Crystal record: Sr2NiRu3Ge4 (C222)

Sr2NiRu3Ge4 was derived from SrRu2Ge2 (I4/mmm) by replacing 25% of the Ru by Ni in an ordered pattern.

Method
We optimised the atoms and lattice with plane-wave r2SCAN in our DFT code, keeping the symmetry. For comparison we relaxed it with the hybrid HSE06 (our DFT code), PBEsol (our DFT code) and the machine-learned potential MACE-MPA-0.

Computing times, on virtual CPUs of a shared AMD EPYC server
Method | k-points | One run
r2SCAN (our DFT code) | 7×7×6 | 4.2 min on 1 CPU
r2SCAN (VASP) | 7×7×6 | not given
PBEsol (our DFT code) | 7×7×6 | 2.4 min on 1 CPU
r2SCAN (our DFT code, second run) | 7×7×6 | 8.4 min on 2 CPUs
HSE06 (our DFT code) | 7×7×6 | 2.4 min on 12 CPUs
HSEsol (our DFT code) | 7×7×6 | 3.1 min on 8 CPUs
MACE-MPA-0 | n/a | under 1 s on 1 CPU
One run is the wall time to compute the 10-atom cell from scratch, at fixed geometry with those k-points, plus any analysis of its bands, orbitals and charges, which differs between methods.

The properties listed below are for a state with no moment on Ni. HSE06 tends to make a metal's bands too wide and its moments too large, so a GGA is often nearer to measurement. The density of states is a broadened average over interpolated bands, and can be 20% or more from the value at the Fermi level itself.

Structure
The crystal is orthorhombic, C222 (No. 21), with a = 5.952 Å, b = 10.674 Å, c = 5.951 Å. Its sites are Ge 8l (0.250, 0.1116, 0.250); Sr 4k (1/4, 1/4, 0.749); Ni 2d (0, 0, 1/2); Ru 2b (0, 1/2, 0), 2c (0, 1/2, 1/2), 2a (0, 0, 0).

Properties
Formation energy (eV/atom): r2SCAN gives −0.552, HSE06 gives −0.577, PBEsol gives −0.516, MACE-MPA-0 gives −0.510
Volume per atom (Å³): r2SCAN gives 18.91, HSE06 gives 18.79, PBEsol gives 18.37, MACE-MPA-0 gives 19.68
Bulk modulus (GPa): PBEsol gives 92, MACE-MPA-0 gives 78
Density of states within 0.4 eV of E_F (states/eV per atom): r2SCAN gives 0.48, HSE06 gives 0.36, PBEsol gives 0.51
Shear modulus (GPa): PBEsol gives 55, MACE-MPA-0 gives 45
Debye temperature from elasticity (K): PBEsol gives 339, MACE-MPA-0 gives 311

It has no band gap in r2SCAN. It has none in HSE06 or HSEsol either.

Stability
At 0 K, PBEsol finds no imaginary vibration at the zone centre.